Relaxed structures: WNi4

In WNi4, a fraction x of the Ni atoms was replaced by Ru. Every composition used one cell of 5 atoms with 4 of these sites, and the atoms and the lattice relaxed.

WNi3Ru (Cm), relaxed in PBEsol (VASP):
{"group": "Cm", "cell": {"a": 8.169, "b": 3.597, "c": 5.752, "beta": 134.67}, "sites": [["Ni", "2a", 0.1965, 0, 0.8021], ["Ni", "2a", 0.3009, 0.5, 0.2021], ["Ni", "2a", 0.4023, 0, 0.5955], ["Ru", "2a", 0.0975, 0.5, 0.3982], ["W", "2a", 0.0027, 0, 0.0022]]}

WNi2Ru2 (C2/m), relaxed in PBEsol (VASP):
{"group": "C2/m", "cell": {"a": 8.259, "b": 3.684, "c": 5.809, "beta": 134.23}, "sites": [["Ni", "4i", 0.2021, 0, 0.5961], ["Ru", "4i", 0.0953, 0.5, 0.788], ["W", "2a", 0, 0, 0]]}

WNiRu3 (Cm), relaxed in PBEsol (VASP):
{"group": "Cm", "cell": {"a": 8.371, "b": 3.752, "c": 5.937, "beta": 134.58}, "sites": [["Ni", "2a", 0.3032, 0.5, 0.4052], ["Ru", "2a", 0.0919, 0.5, 0.782], ["Ru", "2a", 0.2043, 0, 0.6023], ["Ru", "2a", 0.3957, 0, 0.2022], ["W", "2a", 0.005, 0, 0.0082]]}
